Relaxed structures: Mo3B2

In Mo3B2, one Mo atom in 18 (12-fold site) was replaced by Co, Zr or Pt. All runs used one cell of 30 atoms, in which the atoms and the lattice relaxed.

Co substituting for Mo (12-fold site) in Mo3B2 (P4/mbm), 1 in 18, relaxed in r2SCAN (VASP):
{"group": "P4/m", "cell": {"a": 5.978, "c": 9.418}, "sites": [["B", "4j", 0.1057, 0.3805, 0], ["B", "8l", 0.1127, 0.3901, 0.3318], ["Co", "1a", 0, 0, 0], ["Mo", "1c", 0.5, 0.5, 0], ["Mo", "2g", 0, 0, 0.3277], ["Mo", "2h", 0.5, 0.5, 0.3324], ["Mo", "4k", 0.1728, 0.6767, 0.5], ["Mo", "8l", 0.1734, 0.6745, 0.1647]]}

Co substituting for Mo (12-fold site) in Mo3B2 (P4/mbm), 1 in 18, relaxed in PBEsol (VASP):
{"group": "P4/m", "cell": {"a": 5.948, "c": 9.361}, "sites": [["B", "4j", 0.1069, 0.3803, 0], ["B", "8l", 0.1134, 0.3892, 0.3318], ["Co", "1a", 0, 0, 0], ["Mo", "1c", 0.5, 0.5, 0], ["Mo", "2g", 0, 0, 0.3279], ["Mo", "2h", 0.5, 0.5, 0.3327], ["Mo", "4k", 0.1725, 0.6765, 0.5], ["Mo", "8l", 0.1732, 0.6745, 0.1647]]}

Zr substituting for Mo (12-fold site) in Mo3B2 (P4/mbm), 1 in 18, relaxed in r2SCAN (VASP):
{"group": "P4/m", "cell": {"a": 6.044, "c": 9.5}, "sites": [["B", "4j", 0.1159, 0.396, 0], ["B", "8l", 0.1116, 0.3864, 0.3341], ["Mo", "1c", 0.5, 0.5, 0], ["Mo", "2g", 0, 0, 0.3374], ["Mo", "2h", 0.5, 0.5, 0.3331], ["Mo", "4k", 0.1753, 0.6735, 0.5], ["Mo", "8l", 0.1741, 0.6708, 0.1687], ["Zr", "1a", 0, 0, 0]]}

Zr substituting for Mo (12-fold site) in Mo3B2 (P4/mbm), 1 in 18, relaxed in PBEsol (VASP):
{"group": "P4/m", "cell": {"a": 6.012, "c": 9.436}, "sites": [["B", "4j", 0.117, 0.3954, 0], ["B", "8l", 0.1127, 0.3855, 0.334], ["Mo", "1c", 0.5, 0.5, 0], ["Mo", "2g", 0, 0, 0.3375], ["Mo", "2h", 0.5, 0.5, 0.3328], ["Mo", "4k", 0.175, 0.6729, 0.5], ["Mo", "8l", 0.1738, 0.671, 0.1686], ["Zr", "1a", 0, 0, 0]]}

Pt substituting for Mo (12-fold site) in Mo3B2 (P4/mbm), 1 in 18, relaxed in r2SCAN (VASP):
{"group": "P4/m", "cell": {"a": 6.019, "c": 9.437}, "sites": [["B", "4j", 0.1072, 0.3888, 0], ["B", "8l", 0.1124, 0.3892, 0.3332], ["Mo", "1c", 0.5, 0.5, 0], ["Mo", "2g", 0, 0, 0.3267], ["Mo", "2h", 0.5, 0.5, 0.3341], ["Mo", "4k", 0.1727, 0.6781, 0.5], ["Mo", "8l", 0.1754, 0.6673, 0.1687], ["Pt", "1a", 0, 0, 0]]}

Pt substituting for Mo (12-fold site) in Mo3B2 (P4/mbm), 1 in 18, relaxed in PBEsol (VASP):
{"group": "P4/m", "cell": {"a": 5.988, "c": 9.378}, "sites": [["B", "4j", 0.1084, 0.388, 0], ["B", "8l", 0.1132, 0.3882, 0.3333], ["Mo", "1c", 0.5, 0.5, 0], ["Mo", "2g", 0, 0, 0.3268], ["Mo", "2h", 0.5, 0.5, 0.3346], ["Mo", "4k", 0.1722, 0.6778, 0.5], ["Mo", "8l", 0.1753, 0.6675, 0.1685], ["Pt", "1a", 0, 0, 0]]}
